Relaxed structures: Fe2Pt3Ni3

One point defect at a time was put into Fe2Pt3Ni3: Fe vacancy (site 1 of 2); Fe vacancy (site 2 of 2); Pt-on-Fe antisite (site 2 of 2). The perfect cell has 32 atoms. Its lattice was held, and the atoms relaxed.

A neutral Fe vacancy (site 1 of 2) in Fe2Pt3Ni3 (Pmm2), 32-atom cell, spin-polarized, relaxed in PBEsol:
{"group": "Fmm2", "cell": {"a": 10.583, "b": 14.574, "c": 10.485}, "sites": [["Fe", "4a", 0, 0, 0.491], ["Fe", "8b", 0.25, 0.25, 0.2524], ["Fe", "8c", 0, 0.2482, 0.9911], ["Fe", "8d", 0.2494, 0, 0.7536], ["Ni", "4a", 0, 0, 0.2588], ["Ni", "4a", 0, 0, 0.7577], ["Ni", "8c", 0, 0.2498, 0.7585], ["Ni", "16e", 0.1194, 0.1252, 0.3748], ["Ni", "16e", 0.1205, 0.1252, 0.8742], ["Pt", "8b", 0.25, 0.25, 0.4892], ["Pt", "8d", 0.2484, 0, 0.9885], ["Pt", "16e", 0.1225, 0.1241, 0.1298], ["Pt", "16e", 0.1231, 0.1246, 0.6301]]}

A neutral Fe vacancy (site 2 of 2) in Fe2Pt3Ni3 (Pmm2), 32-atom cell, spin-polarized, relaxed in PBEsol:
{"group": "Fmm2", "cell": {"a": 10.583, "b": 14.574, "c": 10.485}, "sites": [["Fe", "4a", 0, 0, 0.0032], ["Fe", "8b", 0.25, 0.25, 0.2438], ["Fe", "8c", 0, 0.2485, 0.5028], ["Fe", "8d", 0.2495, 0, 0.7404], ["Ni", "8b", 0.25, 0.25, 0.0075], ["Ni", "8d", 0.2478, 0, 0.0091], ["Ni", "16e", 0.1295, 0.1253, 0.1241], ["Ni", "16e", 0.1317, 0.1261, 0.6243], ["Pt", "4a", 0, 0, 0.2401], ["Pt", "4a", 0, 0, 0.7306], ["Pt", "8c", 0, 0.2497, 0.2391], ["Pt", "16e", 0.1264, 0.1232, 0.3814], ["Pt", "16e", 0.1266, 0.1242, 0.8794]]}

A neutral Pt-on-Fe antisite (site 2 of 2) in Fe2Pt3Ni3 (Pmm2), 32-atom cell, spin-polarized, relaxed in PBEsol:
{"group": "Fmm2", "cell": {"a": 10.583, "b": 14.574, "c": 10.485}, "sites": [["Fe", "4a", 0, 0, 0.0038], ["Fe", "8b", 0.25, 0.25, 0.2409], ["Fe", "8c", 0, 0.2491, 0.5033], ["Fe", "8d", 0.2499, 0, 0.7406], ["Ni", "8b", 0.25, 0.25, 0.009], ["Ni", "8d", 0.2471, 0, 0.0069], ["Ni", "16e", 0.1292, 0.1248, 0.1241], ["Ni", "16e", 0.133, 0.1256, 0.6252], ["Pt", "4a", 0, 0, 0.2393], ["Pt", "4a", 0, 0, 0.5044], ["Pt", "4a", 0, 0, 0.7489], ["Pt", "8c", 0, 0.2487, 0.7367], ["Pt", "16e", 0.1265, 0.1261, 0.8817], ["Pt", "16e", 0.129, 0.1284, 0.3762]]}
